Relaxed structures: TlIO4

One point defect at a time was put into TlIO4: O vacancy; I vacancy; Tl vacancy. The perfect cell has 24 atoms. Its lattice was held, and the atoms relaxed.

TlIO4 (I41/a), relaxed in r2SCAN (our DFT code):
{"group": "I4_1/a", "origin": 2, "cell": {"a": 5.906, "c": 12.68}, "sites": [["I", "4a", 0, 0.25, 0.125], ["O", "16f", 0.1292, 0.4628, 0.2043], ["Tl", "4b", 0, 0.25, 0.625]]}

TlIO4 (started in I41/a), relaxed in GAM (VASP):
{"group": "C2/c", "cell": {"a": 8.508, "b": 13.257, "c": 6.016, "beta": 135.0}, "sites": [["I", "4e", 0, 0.375, 0.25], ["O", "8f", 0.1208, 0.2988, 0.5846], ["O", "8f", 0.2138, 0.4511, 0.343], ["Tl", "4e", 0, 0.125, 0.75]]}

A neutral O vacancy in TlIO4 (I41/a), 24-atom cell, relaxed in r2SCAN (our DFT code):
23
Lattice="-2.953 -2.953 -6.3402 2.953 2.953 -6.3402 5.906 -5.906 0" pbc="T T T"
O 4.154 -5.124 -10.581
O 1.691 -0.753 -10.489
I 2.993 -5.949 -9.463
Tl 0.215 -3.099 -9.524
Tl 5.819 -2.946 -9.525
O 2.185 -4.541 -8.662
O 3.731 -1.212 -8.507
O 2.169 1.271 -8.477
O 5.049 -4.785 -7.335
O 0.677 -1.317 -7.302
I 0.043 -5.87 -6.385
Tl 3.003 -2.969 -6.324
I -0.029 -0.049 -6.274
Tl 8.756 -3.024 -6.169
O 4.633 -0.704 -5.448
O 1.266 -5.1 -5.342
O 1.248 0.747 -5.319
O 4.623 -6.697 -5.248
O 4.657 -3.647 -4.206
O 1.23 -2.136 -4.181
I -0.007 -2.914 -3.161
O 2.263 -1.66 -1.07
O 3.816 -4.165 -1.022

A neutral O vacancy in TlIO4 (I41/a), 24-atom cell, relaxed in PBEsol (our DFT code):
23
Lattice="-2.9314 -2.9314 -6.2925 2.9314 2.9314 -6.2925 5.8628 -5.8628 0" pbc="T T T"
O 4.137 -5.065 -10.496
O 1.667 -0.776 -10.413
Tl 0.217 -3.068 -9.467
Tl 5.782 -2.924 -9.454
I 2.961 -5.896 -9.376
O 2.143 -4.478 -8.573
O 3.739 -1.209 -8.435
O 2.142 1.28 -8.398
O 4.968 -4.763 -7.289
O 0.673 -1.337 -7.265
I 0.064 -5.817 -6.349
Tl 2.986 -2.937 -6.276
I -0.044 -0.069 -6.221
Tl 8.68 -3.025 -6.103
O 4.604 -0.715 -5.412
O 1.288 -5.031 -5.296
O 1.236 0.742 -5.256
O 4.554 -6.69 -5.195
O 4.604 -3.636 -4.175
O 1.233 -2.092 -4.174
I -0.001 -2.888 -3.14
O 2.241 -1.624 -1.085
O 3.841 -4.139 -1.033

A neutral O vacancy in TlIO4 (I41/a), 24-atom cell, relaxed in GAM (VASP):
23
Lattice="-3.0082 -3.0082 -6.6285 3.0082 3.0082 -6.6285 6.0163 -6.0163 0" pbc="T T T"
O 4.267 -5.275 -10.998
O 1.713 -0.741 -10.9
Tl 0.21 -3.168 -9.97
Tl 5.945 -2.986 -9.971
I 3.04 -6.02 -9.883
O 2.279 -4.57 -9.098
O 3.761 -1.227 -8.91
O 2.252 1.31 -8.908
O 5.165 -4.858 -7.636
O 0.605 -1.357 -7.636
I 0.067 -5.972 -6.683
Tl 3.063 -3.005 -6.602
I -0.069 -0.07 -6.594
Tl 2.89 2.89 -6.413
O 4.755 -0.688 -5.742
O 4.666 -6.803 -5.57
O 1.304 -5.223 -5.628
O 1.237 0.67 -5.62
O 4.746 -3.66 -4.332
O 1.24 -2.231 -4.331
I -0.013 -2.974 -3.292
O 2.359 -1.687 -1.081
O 3.886 -4.228 -1.036

A neutral Tl vacancy in TlIO4 (I41/a), 24-atom cell, relaxed in r2SCAN (our DFT code):
23
Lattice="-2.953 -2.953 -6.3402 2.953 2.953 -6.3402 5.906 -5.906 0" pbc="T T T"
O 4.239 -5.203 -10.628
O 1.709 -0.805 -10.374
I 2.953 0 -9.364
O 3.681 -7.201 -8.614
O 2.225 -4.611 -8.614
O 3.737 -1.237 -8.354
O 2.169 1.237 -8.354
O 0.777 -1.339 -7.364
O 5.053 -4.759 -7.293
Tl 3.07 -3.069 -6.408
I 0.037 -5.791 -6.338
I -0.037 -0.115 -6.338
O 4.64 -6.878 -5.381
O 1.266 -4.934 -5.381
O 4.69 -0.674 -5.328
O 1.216 0.674 -5.328
O 4.62 -3.656 -4.288
O 1.244 -2.148 -4.034
I 5.906 -2.953 -3.283
Tl 2.953 0 -3.204
O 3.806 -4.1 -0.953
O 2.176 -1.614 -1.024
Tl 5.789 -5.79 -0.068

A neutral Tl vacancy in TlIO4 (I41/a), 24-atom cell, relaxed in PBEsol (our DFT code):
23
Lattice="-2.9314 -2.9314 -6.2925 2.9314 2.9314 -6.2925 5.8628 -5.8628 0" pbc="T T T"
O 4.23 -5.154 -10.581
O 1.696 -0.84 -10.274
I 2.931 0 -9.26
O 3.666 -7.173 -8.561
O 2.197 -4.552 -8.561
O 3.753 -1.227 -8.245
O 2.109 1.227 -8.245
O 5.017 -4.737 -7.259
O 0.806 -1.379 -7.309
Tl 3.062 -3.073 -6.396
I 0.025 -5.724 -6.289
I -0.025 -0.139 -6.289
O 4.588 -6.868 -5.343
O 1.275 -4.857 -5.343
O 4.641 -0.665 -5.261
O 1.222 0.665 -5.261
O 4.564 -3.641 -4.289
O 1.236 -2.091 -3.981
I 5.863 -2.931 -3.283
Tl 2.931 0 -3.174
O 3.777 -4.057 -0.966
O 2.125 -1.552 -1.016
Tl 5.733 -5.721 -0.104

A neutral Tl vacancy in TlIO4 (I41/a), 24-atom cell, relaxed in GAM (VASP):
23
Lattice="-3.0082 -3.0082 -6.6285 3.0082 3.0082 -6.6285 6.0163 -6.0163 0" pbc="T T T"
O 4.317 -5.341 -11.099
O 1.761 -0.802 -10.763
I 3.008 0 -9.745
O 3.708 -7.328 -9.072
O 2.308 -4.705 -9.072
O 3.798 -1.245 -8.734
O 2.218 1.245 -8.734
O 0.777 -1.404 -7.655
O 5.218 -4.895 -7.593
Tl 3.179 -3.148 -6.743
I 0.025 -5.85 -6.623
I -0.025 -0.166 -6.623
O 4.727 -7.013 -5.673
O 1.289 -5.019 -5.673
O 4.78 -0.599 -5.596
O 1.236 0.599 -5.596
O 4.707 -3.684 -4.47
O 1.247 -2.206 -4.135
I 6.016 -3.008 -3.463
Tl 3.008 0 -3.344
O 3.807 -4.13 -0.965
O 2.231 -1.604 -1.026
Tl 5.845 -5.876 -0.115
